Relaxed structures: SrRhNiGa2

In SrRhNiGa2, one Rh atom in 5 was replaced by Co, Cu or Pt. All runs used one cell of 25 atoms, in which the atoms and the lattice relaxed.

SrRhNiGa2 (I-4m2), relaxed in HSE06:
{"group": "I-4m2", "cell": {"a": 4.187, "c": 10.744}, "sites": [["Ga", "4e", 0, 0, 0.362], ["Ni", "2d", 0, 0.5, 0.75], ["Rh", "2c", 0, 0.5, 0.25], ["Sr", "2a", 0, 0, 0]]}

SrRhNiGa2 (I-4m2), relaxed in HISS:
{"group": "I-4m2", "cell": {"a": 4.192, "c": 10.628}, "sites": [["Ga", "4e", 0, 0, 0.3603], ["Ni", "2d", 0, 0.5, 0.75], ["Rh", "2c", 0, 0.5, 0.25], ["Sr", "2a", 0, 0, 0]]}

Co substituting for Rh in SrRhNiGa2 (I-4m2), 1 in 5, relaxed in r2SCAN:
{"group": "I-4", "cell": {"a": 9.263, "c": 10.775}, "sites": [["Co", "2c", 0, 0.5, 0.25], ["Ga", "4e", 0, 0, 0.3636], ["Ga", "8g", 0.0964, 0.3077, 0.138], ["Ga", "8g", 0.0998, 0.2999, 0.8643], ["Ni", "2d", 0, 0.5, 0.75], ["Ni", "8g", 0.0997, 0.7991, 0.2497], ["Rh", "8g", 0.1025, 0.8009, 0.7516], ["Sr", "2a", 0, 0, 0], ["Sr", "8g", 0.1011, 0.2992, 0.5009]]}

Co substituting for Rh in SrRhNiGa2 (I-4m2), 1 in 5, relaxed in PBEsol:
{"group": "I-4", "cell": {"a": 9.169, "c": 10.68}, "sites": [["Co", "2c", 0, 0.5, 0.25], ["Ga", "4e", 0, 0, 0.3674], ["Ga", "8g", 0.0963, 0.3077, 0.1344], ["Ga", "8g", 0.0997, 0.3001, 0.8683], ["Ni", "2d", 0, 0.5, 0.75], ["Ni", "8g", 0.0998, 0.7994, 0.2497], ["Rh", "8g", 0.1025, 0.8009, 0.7517], ["Sr", "2a", 0, 0, 0], ["Sr", "8g", 0.1012, 0.2991, 0.501]]}

Co substituting for Rh in SrRhNiGa2 (I-4m2), 1 in 5, relaxed in HSE06:
{"group": "I-4", "cell": {"a": 9.35, "c": 10.682}, "sites": [["Co", "2c", 0, 0.5, 0.25], ["Ga", "4e", 0, 0, 0.3617], ["Ga", "8g", 0.0968, 0.307, 0.1421], ["Ga", "8g", 0.0998, 0.3003, 0.8619], ["Ni", "2d", 0, 0.5, 0.75], ["Ni", "8g", 0.1, 0.8, 0.2497], ["Rh", "8g", 0.1014, 0.8006, 0.7512], ["Sr", "2a", 0, 0, 0], ["Sr", "8g", 0.1009, 0.2997, 0.5]]}

Cu substituting for Rh in SrRhNiGa2 (I-4m2), 1 in 5, relaxed in r2SCAN:
{"group": "I-4", "cell": {"a": 9.193, "c": 10.982}, "sites": [["Cu", "2c", 0, 0.5, 0.25], ["Ga", "4e", 0, 0, 0.3661], ["Ga", "8g", 0.0992, 0.3016, 0.133], ["Ga", "8g", 0.1005, 0.2999, 0.8662], ["Ni", "2d", 0, 0.5, 0.75], ["Ni", "8g", 0.0992, 0.7984, 0.2499], ["Rh", "8g", 0.1014, 0.8007, 0.7514], ["Sr", "2a", 0, 0, 0], ["Sr", "8g", 0.1001, 0.2995, 0.5011]]}

Cu substituting for Rh in SrRhNiGa2 (I-4m2), 1 in 5, relaxed in PBEsol:
{"group": "I-4", "cell": {"a": 9.106, "c": 10.871}, "sites": [["Cu", "2c", 0, 0.5, 0.25], ["Ga", "4e", 0, 0, 0.3695], ["Ga", "8g", 0.099, 0.302, 0.1299], ["Ga", "8g", 0.1005, 0.3001, 0.8696], ["Ni", "2d", 0, 0.5, 0.75], ["Ni", "8g", 0.0994, 0.7986, 0.2498], ["Rh", "8g", 0.1014, 0.8008, 0.7515], ["Sr", "2a", 0, 0, 0], ["Sr", "8g", 0.1002, 0.2994, 0.5014]]}

Cu substituting for Rh in SrRhNiGa2 (I-4m2), 1 in 5, relaxed in HSE06:
{"group": "I-4", "cell": {"a": 9.221, "c": 11.036}, "sites": [["Cu", "2c", 0, 0.5, 0.25], ["Ga", "4e", 0, 0, 0.3644], ["Ga", "8g", 0.0998, 0.3001, 0.1326], ["Ga", "8g", 0.1012, 0.2992, 0.8633], ["Ni", "2d", 0, 0.5, 0.75], ["Ni", "8g", 0.0985, 0.7971, 0.2503], ["Rh", "8g", 0.1018, 0.8016, 0.7516], ["Sr", "2a", 0, 0, 0], ["Sr", "8g", 0.0997, 0.2996, 0.5022]]}

Pt substituting for Rh in SrRhNiGa2 (I-4m2), 1 in 5, relaxed in r2SCAN:
{"group": "I-4", "cell": {"a": 9.25, "c": 10.914}, "sites": [["Ga", "4e", 0, 0, 0.3653], ["Ga", "8g", 0.101, 0.3001, 0.8654], ["Ga", "8g", 0.1014, 0.297, 0.132], ["Ni", "2d", 0, 0.5, 0.75], ["Ni", "8g", 0.0997, 0.7984, 0.2499], ["Pt", "2c", 0, 0.5, 0.25], ["Rh", "8g", 0.0989, 0.8, 0.7503], ["Sr", "2a", 0, 0, 0], ["Sr", "8g", 0.0993, 0.3001, 0.5002]]}

Pt substituting for Rh in SrRhNiGa2 (I-4m2), 1 in 5, relaxed in PBEsol:
{"group": "I-4", "cell": {"a": 9.154, "c": 10.826}, "sites": [["Ga", "4e", 0, 0, 0.3692], ["Ga", "8g", 0.101, 0.3, 0.8689], ["Ga", "8g", 0.1014, 0.297, 0.1285], ["Ni", "2d", 0, 0.5, 0.75], ["Ni", "8g", 0.0996, 0.7985, 0.25], ["Pt", "2c", 0, 0.5, 0.25], ["Rh", "8g", 0.0989, 0.8001, 0.7503], ["Sr", "2a", 0, 0, 0], ["Sr", "8g", 0.0993, 0.3002, 0.5003]]}

Pt substituting for Rh in SrRhNiGa2 (I-4m2), 1 in 5, relaxed in HSE06:
{"group": "I-4", "cell": {"a": 9.302, "c": 10.896}, "sites": [["Ga", "4e", 0, 0, 0.3625], ["Ga", "8g", 0.1012, 0.2997, 0.8627], ["Ga", "8g", 0.1013, 0.2971, 0.1331], ["Ni", "2d", 0, 0.5, 0.75], ["Ni", "8g", 0.0993, 0.7975, 0.25], ["Pt", "2c", 0, 0.5, 0.25], ["Rh", "8g", 0.0994, 0.8003, 0.7506], ["Sr", "2a", 0, 0, 0], ["Sr", "8g", 0.0992, 0.2999, 0.5008]]}

Pt substituting for Rh in SrRhNiGa2 (I-4m2), 1 in 5, relaxed in HISS:
{"group": "I-4", "cell": {"a": 9.318, "c": 10.765}, "sites": [["Ga", "4e", 0, 0, 0.3603], ["Ga", "8g", 0.1011, 0.2973, 0.1345], ["Ga", "8g", 0.1013, 0.2997, 0.8609], ["Ni", "2d", 0, 0.5, 0.75], ["Ni", "8g", 0.0993, 0.7973, 0.25], ["Pt", "2c", 0, 0.5, 0.25], ["Rh", "8g", 0.0995, 0.8003, 0.7509], ["Sr", "2a", 0, 0, 0], ["Sr", "8g", 0.0993, 0.2997, 0.5011]]}
